Relaxed structures: TlBi

Films of TlBi with (110) faces were cut to different thicknesses. Each has the bulk's composition, and bare surfaces. The in-plane lattice was held at the bulk's, and all atoms relaxed.

TlBi (F-43m), relaxed in PBE (Quantum ESPRESSO):
{"group": "F-43m", "cell": {"a": 6.992}, "sites": [["Bi", "4a", 0, 0, 0], ["Tl", "4c", 0.25, 0.25, 0.25]]}

The (110) surface of TlBi (F-43m), 5.0 Å film, relaxed in PBE (Quantum ESPRESSO):
4
Lattice="6.9919 0 0 0 4.944 0 0 0 15.4775" pbc="T T F"
Bi 3.744 2.472 6.154
Tl 4.996 0 7.335
Tl 1.5 2.472 8.142
Bi 0.248 0 9.324

The (110) surface of TlBi (F-43m), 7.4 Å film, relaxed in PBE (Quantum ESPRESSO):
6
Lattice="6.9919 0 0 0 4.944 0 0 0 17.955" pbc="T T F"
Bi 3.419 2.472 6.235
Tl 4.981 0 6.991
Bi 0.263 0 8.977
Tl 2.165 2.472 8.977
Tl 4.981 0 10.964
Bi 3.419 2.472 11.719

The (110) surface of TlBi (F-43m), 9.9 Å film, relaxed in PBE (Quantum ESPRESSO):
8
Lattice="6.9919 0 0 0 4.944 0 0 0 20.4325" pbc="T T F"
Bi 3.662 2.472 6.168
Tl 4.971 0 7.333
Tl 1.68 2.472 8.429
Bi 0.174 0 9.4
Bi 3.67 2.472 11.033
Tl 5.176 0 12.004
Tl 1.475 2.472 13.099
Bi 0.166 0 14.265

The (110) surface of TlBi (F-43m), 12.4 Å film, relaxed in PBE (Quantum ESPRESSO):
10
Lattice="6.9919 0 0 0 4.944 0 0 0 22.91" pbc="T T F"
Bi 3.487 2.472 6.191
Tl 4.953 0 7.106
Tl 1.923 2.472 8.762
Bi 0.174 0 9.119
Tl 5.198 0 11.455
Bi 3.444 2.472 11.455
Bi 0.174 0 13.791
Tl 1.923 2.472 14.148
Tl 4.953 0 15.804
Bi 3.487 2.472 16.719
